Relaxed structures: Ga7AlP4As4

One point defect at a time was put into Ga7AlP4As4: Ga-on-P antisite (site 4 of 4); As vacancy (site 1 of 4). The perfect cell has 48 atoms. Its lattice was held, and the atoms relaxed.

A neutral Ga-on-P antisite (site 4 of 4) in Ga7AlP4As4 (R3m), 48-atom cell, spin-polarized, relaxed in r2SCAN:
48
Lattice="-5.8985 -3.4055 0 0 -6.811 0 1.9662 1.1352 25.6838" pbc="T T T"
As -3.938 -6.814 2.372
As -1.96 -3.385 2.383
As 0.021 -0.005 2.383
Ga -1.961 -7.926 3.235
Ga -3.912 -4.546 3.235
Ga -0.006 -4.544 3.232
As -1.963 -7.939 5.683
As -3.925 -4.542 5.683
As 0 -4.54 5.681
Al -1.962 -5.673 6.531
Al -3.929 -2.269 6.519
Al 0.003 -2.268 6.519
P -1.964 -5.675 8.896
P -3.931 -2.269 8.887
P 0.001 -2.27 8.887
Ga -3.932 -6.811 9.643
Ga -1.965 -3.403 9.644
Ga 0.003 -0.001 9.644
As -3.932 -6.811 12.088
As -1.967 -3.405 12.088
As 0 -0.001 12.088
Ga -3.932 -4.541 12.933
Ga -0.001 -4.541 12.928
Ga -1.967 -1.135 12.933
P -3.934 -4.542 15.289
P -0.002 -4.542 15.281
P -1.968 -1.136 15.289
Ga -3.937 -9.081 16.039
Ga -1.966 -5.676 16.039
Ga -0.002 -2.275 16.039
P -3.945 -9.078 18.399
P -1.963 -5.674 18.4
P -0.004 -2.282 18.399
Ga -1.98 -3.402 19.145
Ga -0.004 -0.014 19.145
Ga -3.928 -6.808 19.152
As -3.931 -6.81 21.599
As -1.988 -3.402 21.59
As -0.008 -0.021 21.59
Ga -0.017 -4.551 22.399
Ga -3.941 -4.544 22.474
Ga -1.973 -1.141 22.474
P -3.93 -4.535 24.841
Ga 0.011 -4.534 24.829
P -1.96 -1.136 24.841
Ga -2.007 -5.7 25.599
Ga -3.886 -2.289 25.615
Ga 0.007 -2.221 25.615

A neutral Ga-on-P antisite (site 4 of 4) in Ga7AlP4As4 (R3m), 48-atom cell, spin-polarized, relaxed in PBEsol:
48
Lattice="-5.8878 -3.3993 0 0 -6.7987 0 1.9626 1.1331 25.6375" pbc="T T T"
As -3.938 -6.806 2.363
As -1.961 -3.381 2.367
As 0.017 -0.008 2.367
Ga -1.962 -7.913 3.223
Ga -3.909 -4.541 3.223
Ga -0.013 -4.54 3.222
As -1.962 -7.926 5.669
As -3.919 -4.535 5.669
As -0.003 -4.534 5.667
Al -1.961 -5.665 6.526
Al -3.924 -2.266 6.511
Al 0.001 -2.266 6.511
P -1.961 -5.665 8.889
P -3.925 -2.266 8.878
P 0 -2.266 8.878
Ga -3.926 -6.799 9.627
Ga -1.963 -3.397 9.628
Ga 0.002 -0.001 9.628
As -3.925 -6.798 12.069
As -1.964 -3.398 12.069
As 0.001 -0.001 12.069
Ga -3.925 -4.533 12.917
Ga -0.001 -4.533 12.91
Ga -1.963 -1.133 12.917
P -3.926 -4.533 15.268
P -0.001 -4.533 15.259
P -1.963 -1.133 15.268
Ga -3.929 -9.064 16.011
Ga -1.961 -5.665 16.012
Ga -0.001 -2.27 16.011
P -3.935 -9.06 18.367
P -1.955 -5.661 18.368
P -0.001 -2.277 18.367
Ga -3.916 -6.794 19.112
Ga -1.974 -3.394 19.11
Ga -0.001 -0.013 19.11
As -3.917 -6.794 21.554
As -1.976 -3.394 21.551
As -0.002 -0.014 21.551
Ga -3.927 -4.533 22.436
Ga -0.005 -4.535 22.364
Ga -1.964 -1.135 22.436
P -3.925 -4.531 24.795
Ga 0.003 -4.531 24.786
P -1.961 -1.134 24.795
Ga -2.003 -5.689 25.548
Ga -3.883 -2.288 25.553
Ga 0.002 -2.219 25.553

A neutral As vacancy (site 1 of 4) in Ga7AlP4As4 (R3m), 48-atom cell, spin-polarized, relaxed in r2SCAN:
47
Lattice="-5.8985 -3.4055 0 0 -6.811 0 1.9662 1.1352 25.6838" pbc="T T T"
Ga -3.927 -6.811 0.038
Ga -1.963 -3.401 0.038
As -3.926 -6.835 2.45
As -1.984 -3.388 2.45
Ga -0.029 -4.873 3.099
Ga -4.235 -4.4 3.099
Ga -1.645 -0.95 3.113
As -0.005 -4.567 5.584
As -3.958 -4.532 5.584
As -1.948 -1.125 5.592
Al -1.973 -5.675 6.449
Al -3.934 -2.271 6.443
Al -0.003 -2.277 6.449
P -1.978 -5.672 8.836
P -3.927 -2.267 8.832
P -0.002 -2.282 8.836
Ga -3.935 -6.813 9.606
Ga -1.969 -3.407 9.606
Ga -0.002 -0.001 9.584
As -3.933 -6.812 12.071
As -1.967 -3.406 12.071
As -0.001 -0.001 12.057
Ga -3.935 -4.54 12.922
Ga -0.001 -4.544 12.922
Ga -1.965 -1.135 12.922
P -3.933 -4.54 15.298
P 0.001 -4.542 15.298
P -1.965 -1.135 15.298
Ga -1.966 -5.675 16.059
Ga -3.931 -2.27 16.062
Ga 0 -2.27 16.059
P -1.965 -5.675 18.441
P -3.93 -2.269 18.447
P 0.001 -2.269 18.441
Ga -3.931 -6.807 19.201
Ga -1.962 -3.406 19.201
Ga 0 0 19.201
As -3.93 -6.804 21.67
As -1.959 -3.407 21.67
As 0.001 0 21.67
Ga -3.929 -4.53 22.531
Ga 0.011 -4.543 22.531
Ga -1.97 -1.138 22.524
P -3.927 -4.552 24.913
P -0.007 -4.53 24.913
P -1.947 -1.124 24.903
Ga -3.923 -2.265 25.489

A neutral As vacancy (site 1 of 4) in Ga7AlP4As4 (R3m), 48-atom cell, spin-polarized, relaxed in PBEsol:
47
Lattice="-5.8878 -3.3993 0 0 -6.7987 0 1.9626 1.1331 25.6375" pbc="T T T"
Ga -3.925 -6.799 0.041
Ga -1.963 -3.399 0.041
As -3.921 -6.803 2.456
As -1.964 -3.393 2.456
Ga -0.002 -4.911 3.065
Ga -4.254 -4.345 3.065
Ga -1.619 -0.934 3.063
As 0 -4.558 5.547
As -3.947 -4.52 5.547
As -1.941 -1.12 5.546
Al -1.964 -5.665 6.424
Al -3.922 -2.265 6.424
Al -0.001 -2.268 6.424
P -1.973 -5.66 8.811
P -3.915 -2.261 8.811
P 0 -2.278 8.811
Ga -3.926 -6.799 9.583
Ga -1.963 -3.4 9.583
Ga -0.001 0 9.555
As -3.926 -6.798 12.045
As -1.963 -3.4 12.045
As -0.001 -0.001 12.028
Ga -3.928 -4.53 12.902
Ga 0 -4.536 12.902
Ga -1.961 -1.132 12.901
P -3.927 -4.531 15.274
P 0 -4.534 15.274
P -1.963 -1.133 15.274
Ga -1.964 -5.666 16.034
Ga -3.925 -2.266 16.039
Ga 0 -2.267 16.034
P -1.963 -5.666 18.412
P -3.925 -2.266 18.421
P -0.001 -2.267 18.412
Ga -3.926 -6.795 19.173
Ga -1.96 -3.402 19.173
Ga -0.004 -0.002 19.172
As -3.926 -6.791 21.64
As -1.956 -3.404 21.64
As -0.008 -0.004 21.64
Ga -3.926 -4.517 22.505
Ga 0.013 -4.541 22.505
Ga -1.977 -1.141 22.504
P -3.925 -4.545 24.882
P -0.011 -4.527 24.882
P -1.953 -1.127 24.88
Ga -3.925 -2.266 25.512
